Ti2Fe (Cmcm)

The starting structure is a calculated one from the Open Quantum Materials Database.

The geometry is from r2SCAN (our DFT code, 500 eV cutoff) under symmetry constraints. Single-point runs followed with PBEsol+SOC (VASP). Values from the hybrid HSE06 (our DFT code) and PBEsol (our DFT code) follow a separate relaxation.

Computing times, on virtual CPUs of a shared AMD EPYC server
Method | k-points | One run
r2SCAN (our DFT code) | 12×8×12 | 75 s on 1 CPU
PBEsol (our DFT code) | 12×8×12 | 50 s on 1 CPU
PBEsol+SOC (VASP) | 12×8×12 | not given
r2SCAN+rVV10 (our DFT code) | 12×8×12 | 46 s on 1 CPU
HSE12s (our DFT code) | 10×7×10 | 40 s on 8 CPUs
HSE06 (our DFT code) | 10×7×10 | 44 s on 8 CPUs
RPA@PBEsol (VASP) | n/a | not given
One run is the wall time to compute the 6-atom cell from scratch, at fixed geometry with those k-points, plus any analysis of its bands, orbitals and charges, which differs between methods. The RPA's time for a cell covers about twenty starts of its program, on the primitive cell and several k-meshes, which count as one run.

The properties listed below are for a state with no moment on Fe. HSE06 tends to make a metal's bands too wide and its moments too large, so a GGA is often nearer to measurement. The density of states is a broadened average over interpolated bands, and can be 20% or more from the value at the Fermi level itself.

{"space_group": "Cmcm (No. 63)", "abc_angstrom": [2.991, 13.004, 4.339], "angles": [90, 90, 90], "sites": [["Ti", "4c", 0, 0.0776, 0.75], ["Ti", "4c", 0, 0.2299, 0.25], ["Fe", "4c", 0, 0.5776, 0.25]]}

Formation energy (eV/atom): r2SCAN gives −0.123, HSE06 gives 0.050, PBEsol gives −0.297
Volume per atom (Å³): r2SCAN gives 14.07, HSE06 gives 14.03, PBEsol gives 13.68
Bulk modulus (GPa): PBEsol gives 162
Density of states at E_F (states/eV per atom): r2SCAN gives 0.68, HSE06 gives 0.48, PBEsol gives 0.77, PBEsol+SOC gives 0.78
Shear modulus (GPa): PBEsol gives 77
Debye temperature from elasticity (K): PBEsol gives 492
Highest phonon at Γ (cm⁻¹): r2SCAN gives 311, PBEsol gives 319

It has no band gap in r2SCAN, and the states at the Fermi level are mainly Ti d. It has none in HSE12s or HSE06 either. The machine-learned potential SevenNet-0 disagrees on the shear modulus, giving 43 GPa.

At 0 K, r2SCAN finds no imaginary vibration at the zone centre. The RPA's numerical error is about 5 meV per atom in a crystal with a clear gap and 15 in one without, or at times three times that, so it doesn't resolve smaller differences. Its formation energies count from magnetic elements whose own energies can be 0.1 to 0.2 eV per atom off. In RPA@PBEsol (VASP), at the r2SCAN geometry and so with some strain energy, this crystal's formation energy from the elements is −0.211 eV/atom.